Relaxed structures: Cu2CdSnO4

A uniaxial stress strained Cu2CdSnO4 along [1-100]. Positive strain is tensile. The atoms and the rest of the lattice relaxed, so that the only stress is the imposed one.

Cu2CdSnO4 (P-3m1), spin-polarized, unstable to distortion according to a learned potential, relaxed in PBEsol (VASP):
{"group": "P-3m1", "cell": {"a": 3.411, "c": 11.49}, "sites": [["Cd", "1a", 0, 0, 0], ["Cu", "2d", "1/3", "2/3", 0.2507], ["O", "2d", "1/3", "2/3", 0.0982], ["O", "2d", "1/3", "2/3", 0.4118], ["Sn", "1b", 0, 0, 0.5]]}

Cu2CdSnO4 (P-3m1), -1% uniaxial strain along [1-100], spin-polarized, relaxed in PBEsol (VASP):
{"group": "C2/m", "cell": {"a": 5.849, "b": 3.42, "c": 11.522, "beta": 90.05}, "sites": [["Cd", "2a", 0, 0, 0], ["Cu", "4i", 0.1659, 0.5, 0.7493], ["O", "4i", 0.1655, 0.5, 0.9015], ["O", "4i", 0.1659, 0.5, 0.5885], ["Sn", "2c", 0, 0, 0.5]]}

Cu2CdSnO4 (P-3m1), -2% uniaxial strain along [1-100], spin-polarized, relaxed in PBEsol (VASP):
{"group": "C2/m", "cell": {"a": 5.79, "b": 3.43, "c": 11.554, "beta": 90.01}, "sites": [["Cd", "2a", 0, 0, 0], ["Cu", "4i", 0.1651, 0.5, 0.7494], ["O", "4i", 0.1644, 0.5, 0.9011], ["O", "4i", 0.1648, 0.5, 0.5888], ["Sn", "2c", 0, 0, 0.5]]}

Cu2CdSnO4 (P-3m1), -3% uniaxial strain along [1-100], spin-polarized, relaxed in PBEsol (VASP):
{"group": "C2/m", "cell": {"a": 5.731, "b": 3.44, "c": 11.586, "beta": 90.02}, "sites": [["Cd", "2a", 0, 0, 0], ["Cu", "4i", 0.1639, 0.5, 0.7494], ["O", "4i", 0.163, 0.5, 0.9008], ["O", "4i", 0.1636, 0.5, 0.5892], ["Sn", "2c", 0, 0, 0.5]]}

Cu2CdSnO4 (P-3m1), -3% uniaxial strain along [1-100], other dimensions held, spin-polarized, relaxed in PBEsol (VASP):
{"group": "C2/m", "cell": {"a": 5.731, "b": 3.411, "c": 11.489, "beta": 90.0}, "sites": [["Cd", "2a", 0, 0, 0], ["Cu", "4i", 0.1643, 0.5, 0.7493], ["O", "4i", 0.1635, 0.5, 0.9013], ["O", "4i", 0.1641, 0.5, 0.5887], ["Sn", "2c", 0, 0, 0.5]]}
